Relaxed structures: LaAuS2

In LaAuS2, one S atom in 16 (next to 2 Au) was replaced by As, Se or Te. All runs used one cell of 32 atoms, in which the atoms and the lattice relaxed.

LaAuS2 (Pc), relaxed in HSE06:
{"group": "Pc", "cell": {"a": 4.476, "b": 9.286, "c": 7.071, "beta": 128.67}, "sites": [["Au", "2a", 0.5134, 0.4999, 0.7635], ["La", "2a", 0.0024, 0.1396, 0.0022], ["S", "2a", 0.5022, 0.0593, 0.5022], ["S", "2a", 0.515, 0.3414, 0.0141]]}

As substituting for S (next to 2 Au) in LaAuS2 (Pc), 1 in 16, spin-polarized, relaxed in HSE06:
32
Lattice="-8.9778 0.0292 -5.5168 8.9559 -0.0136 -5.5141 0.0295 -9.364 5.5283" pbc="T T T"
S -0.017 -3.212 -8.349
La -2.258 -1.338 -8.302
La 2.237 -1.332 -8.292
Au -1.048 -4.725 -6.949
S -2.205 -6.212 -5.62
As 2.278 -5.918 -5.566
S -2.237 -0.553 -5.554
La 0.005 -8.099 -5.497
S 6.707 -0.563 -5.527
S -6.742 -0.542 -5.544
S 2.227 -0.547 -5.54
Au -3.338 -4.668 -4.351
Au 5.509 -4.757 -4.178
Au 0.949 -4.509 -4.184
S -4.447 -3.101 -3.089
S -4.469 -8.855 -2.78
S 0.017 -8.857 -2.761
S 4.475 -8.799 -2.766
S 4.462 -3.234 -2.8
La 2.215 -1.343 -2.794
La -2.247 -1.242 -2.781
S -0.068 -3.139 -2.597
Au -5.445 -4.464 -1.488
Au 3.377 -4.71 -1.407
Au -1.149 -4.688 -1.288
La -4.449 -8.119 -0.039
La 0.027 -8.052 -0.014
La 4.496 -8.065 -0.006
S -2.253 -6.217 0.024
S 2.263 -6.185 -0.033
Au 1.127 -4.711 1.324
S 0.052 -8.793 2.747

As substituting for S (next to 2 Au) in LaAuS2 (Pc), 1 in 16, spin-polarized, relaxed in PBEsol (doubtful: this method may have relaxed the cell to another structure than the given one):
32
Lattice="-8.8351 0.2033 -5.3827 8.8739 -0.3812 -5.4856 0.2812 -8.9655 5.2864" pbc="T T T"
S -0.052 -3.298 -8.422
La 2.212 -1.482 -8.197
La -2.176 -1.396 -8.19
Au -0.798 -4.631 -6.72
La 0.388 -7.809 -5.635
S 6.686 -0.822 -5.516
S 2.192 -0.684 -5.49
S -2.158 -0.627 -5.482
S -6.679 -0.366 -5.46
As 2.877 -5.751 -5.408
S -1.751 -6.007 -5.151
Au -3.199 -4.395 -4.452
Au 5.17 -5.063 -4.379
Au 1.134 -4.543 -4.303
S -4.529 -2.771 -3.575
S 4.349 -3.358 -3.021
S 4.779 -8.687 -2.922
S 0.345 -8.561 -2.916
S -4.073 -8.515 -2.906
S -0.115 -3.228 -2.833
La 2.154 -1.451 -2.782
La -2.234 -1.275 -2.722
Au -5.353 -4.076 -1.823
Au 3.554 -4.701 -1.357
Au -0.946 -4.596 -1.209
La 4.773 -7.916 -0.226
La -4.039 -7.744 -0.213
La 0.31 -7.744 -0.198
S 2.619 -6.068 0.224
S -1.87 -5.927 0.394
Au 1.262 -4.611 1.357
S 0.316 -8.48 2.525

As substituting for S (next to 2 Au) in LaAuS2 (Pc), 1 in 16, spin-polarized, relaxed in r2SCAN (doubtful: this method may have relaxed the cell to another structure than the given one):
32
Lattice="-8.9269 0.2187 -5.4729 8.9825 -0.2042 -5.5967 0.1893 -9.2227 5.5464" pbc="T T T"
S -0.02 -3.186 -8.53
La 2.26 -1.352 -8.317
La -2.187 -1.274 -8.32
Au -0.898 -4.598 -6.949
S 6.773 -0.688 -5.582
S 2.228 -0.611 -5.556
La 0.308 -7.874 -5.509
S -2.17 -0.595 -5.539
S -6.747 -0.403 -5.509
S -1.905 -6.017 -5.448
As 2.84 -5.782 -5.396
Au -3.235 -4.469 -4.408
Au 5.34 -4.924 -4.342
Au 1.165 -4.55 -4.232
S -4.529 -2.91 -3.34
S 4.43 -3.304 -2.949
S 4.728 -8.747 -2.77
S 0.261 -8.648 -2.762
S -0.105 -3.191 -2.808
La 2.192 -1.389 -2.81
S -4.22 -8.624 -2.748
La -2.238 -1.231 -2.737
Au -5.395 -4.21 -1.604
Au 3.509 -4.706 -1.383
Au -1.059 -4.62 -1.29
La -4.195 -7.974 0.018
La 4.717 -8.03 -0.015
La 0.217 -7.91 0.011
S 2.504 -6.132 0.112
S -2.047 -6.056 0.198
Au 1.217 -4.673 1.337
S 0.236 -8.63 2.783

Se substituting for S (next to 2 Au) in LaAuS2 (Pc), 1 in 16, relaxed in HSE06:
32
Lattice="-9.0079 0.0009 -5.552 8.9475 0.0005 -5.4845 0.0304 -9.3475 5.5194" pbc="T T T"
S -0.045 -3.19 -8.364
La -2.291 -1.334 -8.323
La 2.196 -1.31 -8.309
Au -1.157 -4.694 -7.019
S -2.267 -6.191 -5.664
La -0.06 -8.09 -5.558
Se 2.212 -6.057 -5.566
S -2.257 -0.565 -5.567
S -6.765 -0.534 -5.581
S 2.213 -0.55 -5.547
S 6.683 -0.566 -5.528
Au -3.389 -4.676 -4.348
Au 5.583 -4.694 -4.097
Au 1.076 -4.56 -4.053
S -4.499 -3.148 -3.037
S -4.497 -8.821 -2.811
S -0.024 -8.821 -2.797
S 4.469 -8.808 -2.771
S 4.47 -3.192 -2.751
La -2.26 -1.297 -2.805
La 2.23 -1.312 -2.787
S -0.023 -3.153 -2.604
Au -5.597 -4.557 -1.59
Au 3.358 -4.685 -1.395
Au -1.132 -4.677 -1.288
La -4.461 -8.091 -0.049
La 0.005 -8.049 -0.039
La 4.482 -8.049 -0.017
S -2.255 -6.19 0.03
S 2.243 -6.177 -0.039
Au 1.129 -4.685 1.318
S 0.019 -8.809 2.715

Se substituting for S (next to 2 Au) in LaAuS2 (Pc), 1 in 16, relaxed in PBEsol:
32
Lattice="-8.9 0.0041 -5.3461 8.9809 0.0053 -5.5078 -0.0411 -9.1559 5.4349" pbc="T T T"
S 0.053 -3.098 -8.295
La 2.289 -1.288 -8.198
La -2.175 -1.301 -8.147
Au -1.118 -4.597 -7.033
S -2.211 -6.066 -5.674
La 0.008 -7.881 -5.457
Se 2.272 -5.855 -5.515
S 2.276 -0.541 -5.474
S 6.738 -0.55 -5.519
S -2.186 -0.554 -5.428
S -6.667 -0.473 -5.393
Au -3.406 -4.578 -4.425
Au 5.668 -4.599 -3.966
Au 1.211 -4.441 -3.886
S -4.494 -3.1 -3.08
S 4.502 -8.657 -2.767
La 2.261 -1.29 -2.751
S -4.441 -8.624 -2.685
S 0.01 -8.625 -2.738
S 4.491 -3.103 -2.707
La -2.214 -1.341 -2.719
S 0.063 -3.109 -2.425
Au -5.638 -4.435 -1.619
Au 3.359 -4.589 -1.394
Au -1.023 -4.582 -1.073
La 4.468 -7.882 -0.064
S 2.23 -6.076 -0.079
La -4.441 -7.89 0.038
La 0 -7.884 -0.012
S -2.229 -6.067 0.169
Au 1.111 -4.592 1.249
S -0.035 -8.66 2.691

Se substituting for S (next to 2 Au) in LaAuS2 (Pc), 1 in 16, relaxed in r2SCAN:
32
Lattice="-8.9936 0.0015 -5.4794 9.0271 0.0026 -5.565 -0.0173 -9.2487 5.5257" pbc="T T T"
S 0.02 -3.161 -8.4
La -2.228 -1.323 -8.304
La 2.275 -1.307 -8.327
Au -1.118 -4.641 -7.061
S -2.23 -6.11 -5.688
La -0.011 -7.988 -5.555
Se 2.266 -5.961 -5.598
S 2.269 -0.567 -5.564
S 6.758 -0.581 -5.584
S -2.22 -0.583 -5.543
S -6.742 -0.546 -5.521
Au -3.38 -4.626 -4.37
Au 5.655 -4.642 -4.111
Au 1.127 -4.506 -4.049
S -4.502 -3.136 -3.038
S -4.491 -8.698 -2.765
S 0.001 -8.698 -2.79
S 4.51 -8.697 -2.803
S 4.514 -3.164 -2.773
La -2.244 -1.308 -2.781
La 2.262 -1.308 -2.802
S 0.011 -3.142 -2.58
Au -5.615 -4.501 -1.569
Au 3.388 -4.634 -1.413
Au -1.11 -4.628 -1.243
S 2.249 -6.105 -0.066
La -4.48 -7.993 0.001
La 0.002 -7.954 -0.027
La 4.501 -7.953 -0.048
S -2.265 -6.11 0.073
Au 1.116 -4.635 1.288
S -0.008 -8.699 2.727

Se substituting for S (next to 2 Au) in LaAuS2 (Pc), 1 in 16, relaxed in r2SCAN+D4:
32
Lattice="-8.9426 0.0012 -5.4326 9.02 0.0022 -5.5893 -0.0392 -9.1777 5.5138" pbc="T T T"
S 0.053 -3.135 -8.386
La -2.188 -1.312 -8.28
La 2.301 -1.297 -8.32
Au -1.084 -4.607 -7.045
S -2.198 -6.064 -5.669
Se 2.281 -5.914 -5.591
S 2.284 -0.579 -5.564
S 6.759 -0.595 -5.602
La 0.013 -7.928 -5.546
S -6.699 -0.559 -5.486
S -2.191 -0.597 -5.525
Au -3.349 -4.59 -4.349
Au 5.651 -4.607 -4.119
Au 1.135 -4.473 -4.041
S -4.479 -3.114 -3.017
S 0.012 -8.614 -2.787
S 4.508 -8.614 -2.818
S 4.51 -3.137 -2.78
La -2.226 -1.3 -2.768
La 2.265 -1.297 -2.808
S -4.466 -8.613 -2.745
S 0.025 -3.119 -2.565
Au -5.586 -4.469 -1.54
Au 3.382 -4.598 -1.421
Au -1.104 -4.592 -1.229
La 4.488 -7.892 -0.069
S 2.242 -6.062 -0.074
La -4.467 -7.932 0.016
La 0 -7.894 -0.03
S -2.26 -6.064 0.087
Au 1.107 -4.6 1.279
S -0.02 -8.615 2.718

Te substituting for S (next to 2 Au) in LaAuS2 (Pc), 1 in 16, relaxed in HSE06:
32
Lattice="-9.0405 0.0016 -5.5684 8.9674 0.0012 -5.4787 0.0368 -9.4258 5.5258" pbc="T T T"
S -0.051 -3.225 -8.4
La -2.307 -1.392 -8.335
La 2.188 -1.325 -8.323
Au -1.159 -4.771 -7.092
S -2.274 -6.299 -5.761
La -0.11 -8.233 -5.572
Te 2.213 -5.924 -5.567
S -2.238 -0.6 -5.581
S 2.213 -0.559 -5.551
S -6.792 -0.51 -5.596
S 6.665 -0.6 -5.521
Au -3.402 -4.71 -4.543
Au 5.585 -4.772 -4.027
Au 1.029 -4.426 -3.86
S -4.504 -3.09 -3.342
S -4.502 -8.933 -2.815
S -0.038 -8.932 -2.803
S 4.476 -8.906 -2.755
La -2.27 -1.312 -2.811
La 2.238 -1.326 -2.78
S 4.476 -3.226 -2.718
S -0.036 -3.097 -2.305
Au -5.568 -4.423 -1.789
Au 3.364 -4.744 -1.378
Au -1.139 -4.714 -1.101
La -4.431 -8.235 -0.046
La 0.013 -8.136 -0.042
La 4.487 -8.137 -0.007
S 2.249 -6.256 -0.035
S -2.269 -6.3 0.12
Au 1.136 -4.744 1.308
S 0.023 -8.907 2.706

Te substituting for S (next to 2 Au) in LaAuS2 (Pc), 1 in 16, relaxed in PBEsol:
32
Lattice="-8.9402 0.0092 -5.3859 8.9799 0.0058 -5.4798 -0.018 -9.247 5.4454" pbc="T T T"
S 0.033 -3.133 -8.306
La -2.211 -1.364 -8.167
La 2.257 -1.29 -8.209
Au -1.127 -4.675 -7.077
S -2.23 -6.183 -5.757
La -0.058 -8.034 -5.469
Te 2.26 -5.732 -5.51
S 6.701 -0.593 -5.498
S 2.26 -0.541 -5.473
S -2.181 -0.594 -5.448
S -6.704 -0.437 -5.426
Au -3.429 -4.608 -4.622
Au 5.646 -4.679 -3.906
Au 1.175 -4.312 -3.678
S -4.518 -3.024 -3.402
S 4.512 -8.77 -2.736
S -4.442 -8.745 -2.699
S -0.016 -8.747 -2.74
S 4.479 -3.139 -2.683
La -2.23 -1.38 -2.733
La 2.259 -1.296 -2.741
S 0.058 -3.041 -2.119
Au -5.626 -4.304 -1.846
Au 3.338 -4.654 -1.396
Au -1.029 -4.62 -0.891
S 2.238 -6.16 -0.066
La -4.401 -8.047 0.033
La 0.007 -7.983 -0.012
La 4.475 -7.982 -0.041
S -2.235 -6.188 0.246
Au 1.143 -4.658 1.274
S -0.032 -8.775 2.684

Te substituting for S (next to 2 Au) in LaAuS2 (Pc), 1 in 16, relaxed in r2SCAN:
32
Lattice="-9.0342 0.0017 -5.5106 9.0393 0.003 -5.5486 -0.0032 -9.3341 5.5336" pbc="T T T"
S 0.003 -3.189 -8.451
La -2.256 -1.378 -8.328
La 2.255 -1.319 -8.348
Au -1.143 -4.719 -7.164
S -2.246 -6.227 -5.812
La -0.07 -8.14 -5.58
Te 2.259 -5.824 -5.587
S -2.21 -0.621 -5.567
S 2.261 -0.576 -5.573
S 6.733 -0.62 -5.578
S -6.777 -0.514 -5.554
Au -3.406 -4.668 -4.593
Au 5.664 -4.719 -3.999
Au 1.087 -4.371 -3.83
S -4.521 -3.084 -3.369
S -4.5 -8.812 -2.783
S -0.019 -8.812 -2.805
S 4.52 -8.812 -2.789
La -2.258 -1.344 -2.798
La 2.266 -1.32 -2.799
S 4.517 -3.19 -2.711
S 0.005 -3.087 -2.247
Au -5.602 -4.369 -1.788
Au 3.385 -4.695 -1.385
Au -1.112 -4.669 -1.023
S 2.256 -6.198 -0.054
La -4.45 -8.145 -0.007
La 0.007 -8.052 -0.036
La 4.508 -8.052 -0.042
S -2.276 -6.228 0.193
Au 1.131 -4.697 1.281
S -0.006 -8.813 2.712

Te substituting for S (next to 2 Au) in LaAuS2 (Pc), 1 in 16, relaxed in r2SCAN+D4:
32
Lattice="-8.9846 0.001 -5.4671 9.0279 0.001 -5.5673 -0.0216 -9.2628 5.5188" pbc="T T T"
S 0.034 -3.163 -8.432
La -2.22 -1.37 -8.305
La 2.277 -1.308 -8.337
Au -1.106 -4.685 -7.14
S -2.211 -6.182 -5.787
La -0.047 -8.083 -5.574
Te 2.272 -5.78 -5.577
S 2.272 -0.586 -5.572
S 6.729 -0.635 -5.593
S -2.184 -0.636 -5.55
S -6.734 -0.529 -5.522
Au -3.373 -4.632 -4.568
Au 5.65 -4.686 -4.01
Au 1.087 -4.34 -3.825
S -4.503 -3.061 -3.352
S -4.474 -8.729 -2.768
S -0.009 -8.729 -2.804
S 4.518 -8.73 -2.804
La -2.241 -1.34 -2.788
La 2.267 -1.308 -2.806
S 4.51 -3.164 -2.718
S 0.02 -3.063 -2.232
Au -5.568 -4.339 -1.759
Au 3.375 -4.661 -1.393
Au -1.11 -4.633 -1.015
La 4.497 -7.99 -0.063
S 2.25 -6.156 -0.059
La -4.437 -8.085 0.002
La 0.005 -7.991 -0.042
S -2.273 -6.183 0.203
Au 1.126 -4.662 1.278
S -0.017 -8.731 2.699
